Relaxed structures: Cs2LiInI6

Hydrostatic pressure was applied to Cs2LiInI6. The atoms and the lattice relaxed at each pressure.

Cs2LiInI6 (P4/mmm), at 0.5 GPa, relaxed in PBEsol (GPAW):
{"group": "P4/mmm", "cell": {"a": 5.846, "c": 11.626}, "sites": [["Cs", "2h", 0.5, 0.5, 0.2797], ["I", "2e", 0, 0.5, 0.5], ["I", "2f", 0, 0.5, 0], ["I", "2g", 0, 0, 0.2408], ["In", "1a", 0, 0, 0], ["Li", "1b", 0, 0, 0.5]]}

Cs2LiInI6 (P4/mmm), at 1 GPa, relaxed in PBEsol (GPAW):
{"group": "P4/mmm", "cell": {"a": 5.803, "c": 11.491}, "sites": [["Cs", "2h", 0.5, 0.5, 0.2776], ["I", "2e", 0, 0.5, 0.5], ["I", "2f", 0, 0.5, 0], ["I", "2g", 0, 0, 0.2431], ["In", "1a", 0, 0, 0], ["Li", "1b", 0, 0, 0.5]]}

Cs2LiInI6 (P4/mmm), at 2 GPa, relaxed in PBEsol (GPAW):
{"group": "P4/mmm", "cell": {"a": 5.73, "c": 11.283}, "sites": [["Cs", "2h", 0.5, 0.5, 0.2744], ["I", "2e", 0, 0.5, 0.5], ["I", "2f", 0, 0.5, 0], ["I", "2g", 0, 0, 0.2463], ["In", "1a", 0, 0, 0], ["Li", "1b", 0, 0, 0.5]]}
